Trigonal ZrV2C2Si from first principles

This crystal was derived from ZrTa2C2Si (P3m1; itself made from TaC by substitution) by replacing Ta by V.

VASP relaxed the cell in PBEsol, with PBE PAW potentials (C, Si, V_sv, Zr_sv), a 520 eV cutoff, Gaussian smearing of 0.1 eV. A copy was also relaxed with the machine-learned potential SevenNet-0.

Computing times, on virtual CPUs of a shared server
Method | k-points | One run
PBEsol (VASP) | 12×12×4 | 2.4 min on 1 CPU
SevenNet-0 | n/a | under 1 s on 1 CPU
One run is the wall time to compute the 6-atom cell from scratch, at fixed geometry with those k-points, plus any analysis of its bands, orbitals and charges, which differs between methods.

A machine-learned potential finds that this structure, once disturbed, distorts and gains at least 15 meV per atom. The density of states is a broadened average over interpolated bands, and can be 20% or more from the value at the Fermi level itself. The formation energy's elemental references include diamond-cubic C.

The crystal is trigonal (P3m1). Its primitive cell in fractional coordinates:
a, b, c = 3.052, 3.052, 8.831 Å; α, β, γ = 90°, 90°, 120°
C 0.3333 0.6667 0.8531
C 0.6667 0.3333 0.1173
Si 0 0 0.526
Zr 0.3333 0.6667 0.2682
V 0 0 0.9904
V 0.6667 0.3333 0.745

At 0 K, SevenNet-0 finds it unstable, with imaginary vibration in a supercell of 24 atoms (down to 85i cm⁻¹).

Property | PBEsol | SevenNet-0
Formation energy (eV/atom) | −0.536 | −0.574
Volume per atom (Å³) | 11.88 | 12.18
Bulk modulus (GPa) | n/a | 192
Density of states at E_F (states/eV per atom) | 0.68 | n/a

It has no band gap in PBEsol, and the states at the Fermi level are mainly V d and Zr d.